Relaxed structures: CuPtF6

In CuPtF6, one Pt atom in 6 was replaced by V or Cr. All runs used one cell of 48 atoms, in which the atoms and the lattice relaxed.

CuPtF6 (P-1), spin-polarized, relaxed in r2SCAN+rVV10:
{"group": "P-1", "cell": {"a": 4.831, "b": 4.848, "c": 9.603, "alpha": 75.97, "beta": 75.99, "gamma": 60.42}, "sites": [["Cu", "1a", 0, 0, 0], ["Cu", "1h", 0.5, 0.5, 0.5], ["F", "2i", 0.0099, 0.7375, 0.8736], ["F", "2i", 0.0858, 0.4996, 0.6282], ["F", "2i", 0.237, 0.8514, 0.3746], ["F", "2i", 0.3131, 0.5858, 0.1296], ["F", "2i", 0.3494, 0.0589, 0.8757], ["F", "2i", 0.4413, 0.8096, 0.6255], ["Pt", "2i", 0.28, 0.2214, 0.2502]]}

V substituting for Pt in CuPtF6 (P-1), 1 in 6, spin-polarized, relaxed in r2SCAN (doubtful: the run may have ended in a false, metastable or unconverged electronic or spin state):
48
Lattice="-7.4174 -4.3333 -0.0575 0.0261 -8.5968 -0.033 -2.5242 1.3972 9.1231" pbc="T T T"
Cu -7.387 -12.924 -0.086
F -5.81 -7.323 1.048
F -5.586 -10.066 1.117
F -5.844 -4.214 1.149
F -0.899 -4.194 1.101
F -3.372 -3.036 1.143
F -0.708 -1.399 1.11
F -3.176 -8.451 1.186
F -0.985 -7.16 1.225
F -3.198 -5.914 1.2
Pt -7.422 -7.194 2.17
V -2.465 -7.181 2.241
Pt -4.951 -2.903 2.288
F -6.762 -8.628 3.309
F -1.733 -8.446 3.282
F -3.946 -7.201 3.258
F -6.529 -5.883 3.311
F -1.755 -5.91 3.297
F -4.247 -4.364 3.406
F -6.562 -2.774 3.411
F -1.585 -2.729 3.372
F -4.055 -1.569 3.416
Cu -7.445 -10.084 4.499
Cu -4.962 -5.773 4.512
Cu -2.488 -1.443 4.57
F -8.171 -11.527 5.646
F -8.365 -8.794 5.618
F -3.34 -8.659 5.637
F -5.692 -7.174 5.6
F -8.283 -5.663 5.595
F -5.745 -9.904 5.677
F -3.366 -5.764 5.664
F -5.859 -4.319 5.686
F -3.255 -3.026 5.698
Pt -4.917 -8.557 6.783
Pt -7.451 -4.353 6.79
Pt -2.54 -4.412 6.824
F -9.182 -10.128 7.95
F -6.509 -8.509 7.932
F -9.129 -7.398 7.873
F -4.092 -7.204 7.943
F -6.704 -5.775 7.901
F -9.041 -4.385 7.894
F -4.228 -1.346 7.943
F -4.117 -4.308 7.97
F -6.619 -3.043 7.985
Cu -7.428 -7.215 9.05
Cu -4.994 -2.926 9.069

V substituting for Pt in CuPtF6 (P-1), 1 in 6, spin-polarized, relaxed in PBEsol:
48
Lattice="-7.4829 -4.366 -0.0592 0.0344 -8.6752 -0.043 -2.5531 1.4231 9.0944" pbc="T T T"
Cu -7.445 -13.037 -0.097
F -5.619 -10.141 1.088
F -5.882 -7.394 1.054
F -5.909 -4.222 1.125
F -0.915 -4.213 1.111
F -3.415 -3.065 1.124
F -0.695 -1.426 1.131
F -3.224 -8.49 1.169
F -1 -7.263 1.214
F -3.176 -5.954 1.183
Pt -7.487 -7.258 2.177
V -2.483 -7.242 2.226
Pt -4.997 -2.916 2.26
F -3.965 -7.221 3.238
F -6.831 -8.708 3.306
F -1.789 -8.529 3.27
F -6.575 -5.952 3.313
F -1.741 -5.993 3.284
F -4.307 -4.383 3.366
F -6.602 -2.781 3.383
F -1.586 -2.745 3.372
F -4.086 -1.594 3.385
Cu -7.497 -10.165 4.476
Cu -5.004 -5.814 4.491
Cu -2.518 -1.453 4.556
F -8.204 -11.614 5.617
F -8.462 -8.867 5.591
F -3.372 -8.742 5.616
F -5.719 -7.239 5.6
F -3.409 -5.783 5.632
F -8.362 -5.677 5.574
F -5.799 -9.958 5.652
F -5.928 -4.371 5.665
F -3.274 -3.032 5.664
Pt -4.948 -8.629 6.76
Pt -7.519 -4.376 6.766
Pt -2.571 -4.433 6.787
F -9.204 -7.47 7.836
F -9.283 -10.188 7.887
F -6.54 -8.56 7.897
F -4.111 -7.279 7.914
F -6.799 -5.814 7.872
F -9.111 -4.381 7.867
F -4.148 -4.319 7.931
F -4.28 -1.354 7.926
F -6.676 -3.076 7.958
Cu -7.506 -7.262 9.012
Cu -5.035 -2.933 9.034

Cr substituting for Pt in CuPtF6 (P-1), 1 in 6, spin-polarized, relaxed in r2SCAN:
48
Lattice="-7.3116 -4.2886 0.0633 0.0702 -8.585 0.0452 -2.601 1.327 9.1775" pbc="T T T"
Cu -4.799 -8.578 0.108
Cu -2.423 -4.316 0.053
F -0.833 -1.328 1.131
F -5.628 -9.966 1.237
F -5.845 -7.091 1.231
F -5.785 -4.167 1.221
F -0.885 -4.147 1.152
F -3.402 -2.858 1.209
F -3.34 -8.358 1.277
F -1.035 -7.153 1.303
F -3.124 -5.724 1.311
Pt -7.404 -7.036 2.346
Pt -4.964 -2.789 2.341
Cr -2.459 -7.074 2.355
F -1.862 -8.393 3.39
F -3.993 -6.925 3.414
F -1.697 -2.736 3.439
F -6.499 -11.345 3.521
F -6.666 -8.42 3.458
F -1.613 -5.823 3.469
F -6.573 -5.709 3.478
F -4.231 -4.17 3.476
F -4.136 -1.449 3.478
Cu -4.897 -5.775 4.624
Cu -2.512 -1.483 4.603
Cu -7.363 -10.064 4.659
F -3.343 -0.203 5.726
F -5.743 -10.093 5.777
F -5.597 -7.36 5.784
F -8.186 -5.819 5.786
F -3.268 -5.816 5.821
F -5.726 -4.53 5.799
F -8.081 -3.122 5.822
F -3.165 -3.092 5.839
F -8.171 -8.799 5.851
Pt -4.886 -8.764 6.916
Pt -7.343 -4.507 6.939
Pt -2.443 -4.485 6.956
F -6.437 -8.707 8.047
F -4.069 -7.394 8.049
F -8.913 -4.445 8.042
F -4.24 -1.589 8.021
F -8.931 -7.386 8.142
F -6.595 -5.905 8.095
F -4.005 -4.427 8.091
F -6.542 -3.136 8.096
F -9.032 -10.204 8.169
Cu -2.61 1.32 9.171

Cr substituting for Pt in CuPtF6 (P-1), 1 in 6, spin-polarized, relaxed in PBEsol:
48
Lattice="-7.3606 -4.3065 0.0555 0.108 -8.6847 0.034 -2.6282 1.3655 9.1585" pbc="T T T"
Cu 0.098 -8.684 0.034
Cu -4.821 -8.662 0.083
Cu -2.427 -4.353 0.059
F -5.623 -10.015 1.218
F -5.854 -7.146 1.232
F -5.814 -4.117 1.206
F -0.848 -4.126 1.161
F -3.424 -2.833 1.205
F -0.792 -1.33 1.169
F -3.344 -8.389 1.26
F -1.02 -7.242 1.262
F -3.048 -5.737 1.258
Cr -2.436 -7.133 2.328
Pt -4.987 -2.747 2.324
Pt -7.407 -7.065 2.352
F -1.868 -8.456 3.364
F -3.963 -6.911 3.351
F -1.564 -5.899 3.439
F -4.271 -4.133 3.445
F -1.662 -2.735 3.427
F -6.488 -11.417 3.487
F -6.691 -8.467 3.455
F -6.549 -5.747 3.494
F -4.141 -1.426 3.47
Cu -7.379 -10.147 4.635
Cu -4.923 -5.812 4.609
Cu -2.529 -1.485 4.592
F -5.774 -10.196 5.767
F -8.23 -8.881 5.811
F -5.574 -7.476 5.783
F -3.322 -5.859 5.762
F -8.273 -5.845 5.769
F -5.796 -4.58 5.805
F -8.121 -3.145 5.798
F -3.175 -3.135 5.802
F -3.393 -0.23 5.754
Pt -4.906 -8.885 6.914
Pt -7.418 -4.537 6.925
Pt -2.466 -4.543 6.906
F -6.469 -8.784 8.023
F -4.084 -7.518 8.042
F -4.017 -4.462 8.042
F -8.989 -4.434 8.03
F -4.306 -1.631 8.031
F -9.101 -10.285 8.093
F -8.994 -7.483 8.088
F -6.678 -5.952 8.07
F -6.605 -3.181 8.07

Cr substituting for Pt in CuPtF6 (P-1), 1 in 6, spin-polarized, relaxed in r2SCAN+rVV10:
48
Lattice="-7.2006 -4.2295 0.0638 0.0551 -8.4428 0.0465 -2.5567 1.2994 9.1716" pbc="T T T"
Cu -4.736 -8.445 0.11
Cu -2.392 -4.25 0.054
F -0.863 -1.312 1.126
F -5.598 -9.818 1.235
F -5.737 -6.952 1.227
F -5.671 -4.15 1.216
F -0.857 -4.124 1.15
F -3.323 -2.786 1.205
F -3.273 -8.272 1.277
F -1.001 -7.004 1.302
F -3.133 -5.642 1.317
Pt -7.295 -6.939 2.343
Pt -4.886 -2.758 2.338
Cr -2.429 -6.968 2.356
F -1.793 -8.275 3.387
F -3.959 -6.869 3.422
F -1.689 -2.736 3.442
F -6.522 -8.302 3.457
F -1.618 -5.696 3.468
F -6.501 -5.592 3.474
F -4.121 -4.119 3.477
F -6.481 -2.77 3.477
F -4.095 -1.399 3.476
Cu -4.828 -5.691 4.622
Cu -2.472 -1.457 4.597
Cu -7.261 -9.907 4.658
F -5.65 -9.969 5.777
F -8.04 -8.621 5.846
F -3.22 -8.603 5.763
F -5.569 -7.234 5.785
F -8.043 -5.769 5.784
F -3.202 -5.757 5.819
F -5.621 -4.425 5.791
F -8.002 -3.075 5.815
F -3.166 -3.032 5.835
Pt -4.823 -8.621 6.914
Pt -7.231 -4.44 6.935
Pt -2.414 -4.407 6.953
F -6.372 -8.608 8.049
F -4.039 -7.238 8.047
F -8.802 -4.416 8.035
F -4.127 -1.565 8.016
F -8.823 -7.236 8.141
F -6.456 -5.813 8.094
F -3.976 -4.392 8.09
F -6.46 -3.055 8.093
F -8.863 -10.048 8.164
Cu -2.511 -7.147 9.214

Cr substituting for Pt in CuPtF6 (P-1), 1 in 6, spin-polarized, relaxed in HSE06:
48
Lattice="-7.4926 -4.3964 0.0646 0.1288 -8.8979 0.0346 -2.6926 1.4037 9.1688" pbc="T T T"
Cu -4.889 -8.858 0.092
Cu -2.461 -4.447 0.056
F -5.627 -10.258 1.237
F -5.956 -4.131 1.217
F -0.896 -4.145 1.171
F -3.529 -2.929 1.225
F -0.718 -1.359 1.176
F -3.432 -8.49 1.272
F -1.083 -7.461 1.299
F -5.994 -7.329 1.256
F -3.029 -5.866 1.265
Cr -2.481 -7.275 2.336
Pt -5.078 -2.803 2.33
Pt -7.534 -7.215 2.361
F -6.859 -8.627 3.446
F -1.995 -8.59 3.386
F -4.003 -6.986 3.351
F -1.556 -6.084 3.437
F -4.399 -4.203 3.432
F -1.652 -2.717 3.418
F -6.55 -11.605 3.482
F -6.638 -5.937 3.499
F -4.184 -1.526 3.469
Cu -7.506 -10.379 4.645
Cu -5.005 -5.934 4.617
Cu -2.582 -1.542 4.613
F -5.896 -10.365 5.783
F -8.423 -9.161 5.839
F -5.613 -7.681 5.808
F -8.443 -5.912 5.78
F -3.41 -5.941 5.787
F -5.938 -4.755 5.823
F -8.221 -3.235 5.829
F -3.19 -3.247 5.839
F -3.501 -0.322 5.775
Pt -4.986 -9.097 6.923
Pt -2.513 -4.663 6.923
Pt -7.553 -4.641 6.932
F -6.535 -8.953 8.016
F -4.109 -7.776 8.046
F -9.111 -4.511 8.02
F -4.047 -4.547 8.049
F -4.475 -1.654 8.033
F -9.338 -10.519 8.11
F -9.125 -7.733 8.101
F -6.879 -6.082 8.062
F -6.696 -3.328 8.076
Cu -2.688 1.39 9.155
